Relaxed structures: ZrSe2

The crystal structure of ZrSe2 was changed from Pca21 to P42/nmc, trigonal prismatic (2H) or P21/c. The composition was held, and the atoms and the lattice relaxed within each structure's symmetry.

ZrSe2 (Pca21), relaxed in PBE+D3(BJ) (VASP):
{"group": "Pca2_1", "cell": {"a": 6.69, "b": 6.34, "c": 6.384}, "sites": [["Se", "4a", 0.1106, 0.912, 0.1316], ["Se", "4a", 0.2466, 0.425, 0.9879], ["Zr", "4a", 0.064, 0.7182, 0.7365]]}

ZrSe2 (P42/nmc), unstable to distortion according to a learned potential, relaxed in PBE+D3(BJ) (VASP):
{"group": "P4_2/nmc", "origin": 2, "cell": {"a": 4.602, "c": 6.63}, "sites": [["Se", "4d", 0.25, 0.25, 0.0433], ["Zr", "2b", 0.25, 0.75, 0.75]]}

ZrSe2 (P63/mmc), relaxed in PBE+D3(BJ) (VASP):
{"group": "P6_3/mmc", "cell": {"a": 3.663, "c": 12.606}, "sites": [["Se", "4f", "1/3", "2/3", 0.6163], ["Zr", "2c", "1/3", "2/3", 0.25]]}

ZrSe2 (P21/c), relaxed in PBE+D3(BJ) (VASP):
{"group": "P2_1/c", "cell": {"a": 6.252, "b": 6.749, "c": 6.457, "beta": 97.74}, "sites": [["Se", "4e", 0.0918, 0.1125, 0.7893], ["Se", "4e", 0.4159, 0.7204, 0.0039], ["Zr", "4e", 0.2875, 0.0587, 0.1917]]}
